Relaxed structures: GeN2

In GeN2, a fraction x of the N atoms was replaced by P. Every composition used one cell of 12 atoms with 8 of these sites, and the atoms and the lattice relaxed.

GeN2 (Pa-3), relaxed in PBEsol (GPAW):
{"group": "Pa-3", "cell": {"a": 4.687}, "sites": [["Ge", "4a", 0, 0, 0], ["N", "8c", 0.0885, 0.5885, 0.9115]]}

GeN2 (Pa-3), relaxed in optB88-vdW (SIESTA):
{"group": "Pa-3", "cell": {"a": 4.771}, "sites": [["Ge", "4a", 0, 0, 0], ["N", "8c", 0.0893, 0.5893, 0.9107]]}

Ge2PN3 (P21), relaxed in PBEsol (GPAW) (doubtful):
{"group": "P2_1", "cell": {"a": 4.736, "b": 5.268, "c": 5.474, "beta": 91.02}, "sites": [["Ge", "2a", 0.0007, 0.445, 0.198], ["Ge", "2a", 0.491, 0.5173, 0.7841], ["N", "2a", 0.0792, 0.5927, 0.7166], ["N", "2a", 0.0977, 0.9317, 0.1468], ["N", "2a", 0.3997, 0.4117, 0.1545], ["P", "2a", 0.4072, 0.1016, 0.6443]]}

Ge2PN3 (P21), relaxed in optB88-vdW (SIESTA) (doubtful: it relaxed to a cell whose proportions differ from the given one's by over 8%):
{"group": "P2_1", "cell": {"a": 4.735, "b": 5.715, "c": 5.556, "beta": 90.66}, "sites": [["Ge", "2a", 0.0113, 0.4262, 0.3096], ["Ge", "2a", 0.4814, 0.0014, 0.278], ["N", "2a", 0.0752, 0.0998, 0.2153], ["N", "2a", 0.1066, 0.443, 0.6515], ["N", "2a", 0.3886, 0.9279, 0.6549], ["P", "2a", 0.4116, 0.6017, 0.1495]]}

Ge4P5N3 (R3), unstable to distortion according to a learned potential, relaxed in PBEsol (GPAW):
{"group": "R3", "cell": {"a": 7.852, "c": 9.369}, "sites": [["Ge", "3a", 0, 0, 0.0143], ["Ge", "9b", 0.0017, 0.541, 0.9933], ["N", "9b", 0.1062, 0.7173, 0.8064], ["P", "3a", 0, 0, 0.384], ["P", "3a", 0, 0, 0.6087], ["P", "9b", 0.0422, 0.2758, 0.8646]]}

Ge4P5N3 (R3), unstable to distortion according to a learned potential, relaxed in LDA (our DFT code):
{"group": "R3", "cell": {"a": 7.799, "c": 9.302}, "sites": [["Ge", "3a", 0, 0, 0.0131], ["Ge", "9b", 0.0017, 0.5407, 0.9932], ["N", "9b", 0.1045, 0.7177, 0.8072], ["P", "3a", 0, 0, 0.3836], ["P", "3a", 0, 0, 0.6084], ["P", "9b", 0.043, 0.2757, 0.8645]]}

Ge4P5N3 (R3), unstable to distortion according to a learned potential, relaxed in optB88-vdW (SIESTA):
{"group": "R3", "cell": {"a": 8.168, "c": 9.66}, "sites": [["Ge", "3a", 0, 0, 0.0081], ["Ge", "9b", 0.0043, 0.536, 0.9901], ["N", "9b", 0.0989, 0.717, 0.8111], ["P", "3a", 0, 0, 0.3887], ["P", "3a", 0, 0, 0.6091], ["P", "9b", 0.0513, 0.278, 0.8635]]}

Ge2P3N (P21), relaxed in LDA (our DFT code):
{"group": "P2_1", "cell": {"a": 5.306, "b": 6.158, "c": 5.762, "beta": 90.63}, "sites": [["Ge", "2a", 0.0531, 0.0627, 0.6728], ["Ge", "2a", 0.4779, 0.996, 0.2653], ["N", "2a", 0.1162, 0.0514, 0.3462], ["P", "2a", 0.078, 0.4155, 0.8353], ["P", "2a", 0.3855, 0.5953, 0.3467], ["P", "2a", 0.3904, 0.879, 0.8583]]}

Ge2P3N (P21), relaxed in r2SCAN (VASP):
{"group": "P2_1", "cell": {"a": 5.313, "b": 6.306, "c": 5.883, "beta": 90.94}, "sites": [["Ge", "2a", 0.0564, 0.0668, 0.6664], ["Ge", "2a", 0.4818, 0.9964, 0.2638], ["N", "2a", 0.1189, 0.0479, 0.3459], ["P", "2a", 0.0782, 0.4098, 0.8261], ["P", "2a", 0.3846, 0.5941, 0.3483], ["P", "2a", 0.3917, 0.8851, 0.8545]]}

Ge2P3N (P21), relaxed in optB88-vdW (SIESTA):
{"group": "P2_1", "cell": {"a": 5.502, "b": 6.374, "c": 6.002, "beta": 90.41}, "sites": [["Ge", "2a", 0.0509, 0.0605, 0.6718], ["Ge", "2a", 0.4818, 0.998, 0.2673], ["N", "2a", 0.1126, 0.0532, 0.3466], ["P", "2a", 0.0741, 0.414, 0.8288], ["P", "2a", 0.3878, 0.5936, 0.3455], ["P", "2a", 0.3926, 0.8807, 0.8564]]}

GeP2 (Pa-3), relaxed in PBEsol (GPAW):
{"group": "Pa-3", "cell": {"a": 5.938}, "sites": [["Ge", "4a", 0, 0, 0], ["P", "8c", 0.1039, 0.6039, 0.8961]]}

GeP2 (Pa-3), relaxed in optB88-vdW (SIESTA):
{"group": "Pa-3", "cell": {"a": 6.121}, "sites": [["Ge", "4a", 0, 0, 0], ["P", "8c", 0.1018, 0.6018, 0.8982]]}
